Relaxed structures: SrMoWS6

The Mo and W atoms of SrMoWS6 were arranged in different patterns on the sites that they share. All patterns used one cell of 18 atoms with 4 of these sites, and the atoms and the lattice relaxed.

SrMoWS6 (C2), relaxed in HSE06 (VASP):
{"group": "C2", "cell": {"a": 5.94, "b": 10.639, "c": 6.782, "beta": 97.41}, "sites": [["Mo", "2b", 0, 0.3674, 0.5], ["S", "4c", 0.1008, 0.5008, 0.2575], ["S", "4c", 0.1619, 0.8107, 0.3131], ["S", "4c", 0.1619, 0.1888, 0.3094], ["Sr", "2a", 0, 0.9993, 0], ["W", "2b", 0, 0.6326, 0.5]]}

SrMoWS6 (C2/c), relaxed in PBEsol (VASP):
{"group": "C2/c", "cell": {"a": 5.825, "b": 10.722, "c": 13.381, "beta": 98.98}, "sites": [["Mo", "4e", 0, 0.1303, 0.25], ["S", "8f", 0.099, 0.0018, 0.6261], ["S", "8f", 0.1499, 0.3086, 0.1537], ["S", "8f", 0.1504, 0.3102, 0.6554], ["Sr", "4b", 0, 0.5, 0], ["W", "4e", 0, 0.1327, 0.75]]}

SrMoWS6 (C2/c), relaxed in r2SCAN (VASP):
{"group": "C2/c", "cell": {"a": 5.958, "b": 10.724, "c": 13.508, "beta": 97.38}, "sites": [["Mo", "4e", 0, 0.1311, 0.75], ["S", "8f", 0.1056, 0.0023, 0.1286], ["S", "8f", 0.1614, 0.3119, 0.1552], ["S", "8f", 0.1618, 0.3103, 0.6534], ["Sr", "4b", 0, 0.5, 0], ["W", "4e", 0, 0.1341, 0.25]]}

SrMoWS6 (C2/m), relaxed in PBEsol (VASP):
{"group": "C2/m", "cell": {"a": 5.826, "b": 10.715, "c": 13.383, "beta": 98.93}, "sites": [["Mo", "4h", 0, 0.131, 0.5], ["S", "4i", 0.0972, 0, 0.3756], ["S", "4i", 0.1006, 0, 0.8763], ["S", "8j", 0.1495, 0.3102, 0.9043], ["S", "8j", 0.1515, 0.3084, 0.4049], ["Sr", "4i", 0.0017, 0.5, 0.2512], ["W", "4g", 0, 0.1319, 0]]}

SrMoWS6 (C2/m), relaxed in r2SCAN (VASP):
{"group": "C2/m", "cell": {"a": 5.958, "b": 10.717, "c": 13.516, "beta": 97.39}, "sites": [["Mo", "4g", 0, 0.1321, 0], ["S", "4i", 0.1048, 0, 0.8784], ["S", "4i", 0.1059, 0, 0.3787], ["S", "8j", 0.1604, 0.3119, 0.4044], ["S", "8j", 0.1629, 0.3103, 0.9042], ["Sr", "4i", 0.0014, 0.5, 0.7507], ["W", "4h", 0, 0.133, 0.5]]}
